Computed properties of La2Tl2SSe3 (P3m1)

La2Tl2SSe3 was built from Y2Tl2SSe3 (P3m1) by replacing Y by La.

Method
Structure relaxed by r2SCAN in our DFT code. Also run on that structure: the hybrid HSE06 (our DFT code). Relaxed separately: PBEsol (our DFT code).

Computing times, on virtual CPUs of a shared AMD EPYC server
Method | k-points | One run
r2SCAN (our DFT code) | 7×7×2 | 54 s on 1 CPU
PBEsol (our DFT code) | 7×7×2 | 33 s on 1 CPU
rMGGAC (VASP) | 7×7×2 | not given
ωB97X (VASP) | 4×4×1 | not given
HSE06 (our DFT code) | 4×4×1 | 53 s on 1 CPU
HSE06+BSE (VASP) | 8×8×2 | not given
One run is the wall time to compute the 8-atom cell from scratch, at fixed geometry with those k-points, plus any analysis of its bands, orbitals and charges, which differs between methods. The time of a method with +BSE in its name includes its semilocal bands and screening, but not the run whose gap it borrows.

Spin-orbit coupling is left out of the properties listed below, though the crystal holds Tl. The formation energy's elemental references include the S8 molecule.

Properties
Property | r2SCAN | HSE06 | PBEsol
Band gap (eV) | 2.03 | 2.36 | 1.60
Formation energy (eV/atom) | −1.685 | n/a | −1.415
Volume per atom (Å³) | 31.69 | n/a | 30.13
Mean static permittivity | 21.4 | n/a | 21.2

In r2SCAN the gap is indirect; the conduction edge is mainly Tl p and La d. ωB97X typically makes a semiconductor's gap 4.2 eV too wide. The hybrid ωB97X in the program VASP disagrees on the band gap, giving 6.34 eV. PBEsol in the program GPAW has no result, as it didn't converge within the allowed steps. LDA in the program GPAW has no result, as it didn't converge within the allowed steps. Excitons were added by the Bethe-Salpeter equation (HSE06+BSE, in VASP), on r2SCAN bands moved rigidly to the gap of HSE06. The equation's k-mesh and limited bands can put its refractive index 5% off, or 10% near the absorption edge. HSE06's gap is often 1 to 3 eV too narrow in a wide-gap crystal, and about 1 eV in a thin film, which puts the excitons too low by as much, and an index up to 15% too high. In HSE06+BSE, the mean refractive index at 589 nm is 3.02.

Stability
At 0 K, r2SCAN finds no imaginary vibration at the zone centre, though the machine-learned potential PET-OMAD-S finds a vibration that is very soft or unstable.

Structure
data_La2Tl2SSe3
_symmetry_space_group_name_H-M 'P3m1'
_symmetry_Int_Tables_number 156
_cell_length_a 4.369
_cell_length_b 4.369
_cell_length_c 15.337
_cell_angle_alpha 90
_cell_angle_beta 90
_cell_angle_gamma 120
loop_
_atom_site_label
_atom_site_fract_x
_atom_site_fract_y
_atom_site_fract_z
S1 0.3333 0.6667 0.1452
Se1 0 0 0.3497
Se2 0 0 0.6415
Se3 0.3333 0.6667 0.8574
La1 0.6667 0.3333 0.2396
La2 0.6667 0.3333 0.7477
Tl1 0 0 0.999
Tl2 0.3333 0.6667 0.4912